Crystal record: LaY2In6 (P6/mmm)

The starting structure is a calculated one from the Alexandria database (agm005601144).

How was it computed?
Structure relaxed by r2SCAN in our DFT code. Relaxed separately: PBEsol (our DFT code) and the machine-learned potential PET-OMAD-S.

Computing times, on virtual CPUs of a shared AMD EPYC server
Method | k-points | One run
r2SCAN (our DFT code) | 4×4×9 | 38 s on 1 CPU
r2SCAN (VASP) | 4×4×9 | not given
PBEsol (our DFT code) | 4×4×9 | 20 s on 1 CPU
MS-PBEl (VASP) | 4×4×9 | not given
HSE06 (our DFT code) | 4×4×9 | 38 s on 6 CPUs
PET-OMAD-S | n/a | under 1 s on 1 CPU
One run is the wall time to compute the 9-atom cell from scratch, at fixed geometry with those k-points, plus any analysis of its bands, orbitals and charges, which differs between methods.

The density of states is a broadened average over interpolated bands, and can be 20% or more from the value at the Fermi level itself.

What does the calculation predict?
Formation energy (eV/atom): r2SCAN gives −0.579, PBEsol gives −0.500, PET-OMAD-S gives −0.473
Volume per atom (Å³): r2SCAN gives 26.23, PBEsol gives 25.27, PET-OMAD-S gives 25.13
Bulk modulus (GPa): PBEsol gives 63, PET-OMAD-S gives 56
Density of states at E_F (states/eV per atom): r2SCAN gives 0.40, PBEsol gives 0.45
Highest phonon at Γ (cm⁻¹): PBEsol gives 185, PET-OMAD-S gives 174

It has no band gap in r2SCAN, and the states at the Fermi level are mainly Y d and In p. It has none in HSE06 either. With 6×6×11 k-points in place of 4×4×9, r2SCAN gives a density of states at E_F of 0.46 states/eV per atom.

What is known of its stability?
At 0 K, PBEsol finds a vibration that is very soft or unstable.

Where are the atoms?
data_LaY2In6
_symmetry_space_group_name_H-M 'P6/mmm'
_symmetry_Int_Tables_number 191
_cell_length_a 8.556
_cell_length_b 8.556
_cell_length_c 3.723
_cell_angle_alpha 90
_cell_angle_beta 90
_cell_angle_gamma 120
loop_
_atom_site_label
_atom_site_fract_x
_atom_site_fract_y
_atom_site_fract_z
Y1 0.3333 0.6667 0
In1 0 0.336 0.5
La1 0 0 0